Relaxed structures: GaN

In GaN, every Ga atom was replaced by Al or In. Each began in the structure of GaN, and the atoms and the lattice relaxed within its symmetry.

AlN (F-43m), held on the lattice of GaN, relaxed in PBE (VASP):
{"group": "F-43m", "cell": {"a": 4.549}, "sites": [["Al", "4a", 0, 0, 0], ["N", "4d", 0.25, 0.25, 0.75]]}
